Orthorhombic Hf2RuN3 from first principles

Hf2RuN3 was modelled from Ti2MoN3 (Immm; itself made from TiN by substitution) by replacing Mo by Ru, then replacing Ti by Hf.

Structure relaxed by r2SCAN in the program VASP. Relaxed separately: PBEsol (VASP) and the machine-learned potential MACE-MPA-0.

Computing times, on virtual CPUs of a shared Intel Xeon server
Method | k-points | One run
r2SCAN (VASP) | 12×12×12 | 4.2 min on 2 CPUs
PBEsol (VASP) | 12×12×12 | 3.1 min on 1 CPU
LAK (VASP) | 12×12×12 | 5.3 min on 2 CPUs
MACE-MPA-0 | n/a | under 1 s on 1 CPU
One run is the wall time to compute the 6-atom cell from scratch, at fixed geometry with those k-points, plus any analysis of its bands, orbitals and charges, which differs between methods.

A machine-learned potential finds that this structure, once disturbed, distorts and gains at least 45 meV per atom. The density of states is a broadened average over interpolated bands, and can be 20% or more from the value at the Fermi level itself.

{"space_group": "Immm (No. 71)", "abc_angstrom": [3.191, 4.49, 9.256], "angles": [90, 90, 90], "sites": [["N", "4j", 0.5, 0, 0.1712], ["N", "2d", 0, 0.5, 0], ["Hf", "4i", 0, 0, 0.3408], ["Ru", "2a", 0, 0, 0]]}

At 0 K, MACE-MPA-0 finds it unstable, with imaginary vibration at the zone centre (down to 110i cm⁻¹).

Method | Formation energy (eV/atom) | Volume per atom (Å³) | Bulk modulus (GPa) | Density of states at E_F (states/eV per atom)
r2SCAN | −1.285 | 11.05 | n/a | 0.23
PBEsol | −1.234 | 10.81 | n/a | 0.24
MACE-MPA-0 | −1.133 | 11.04 | 189 | n/a

It has no band gap in r2SCAN, and the states at the Fermi level are mainly Ru d and Hf d. Local-orbital LDA in the program SIESTA disagrees on the formation energy, giving −1.642 eV/atom.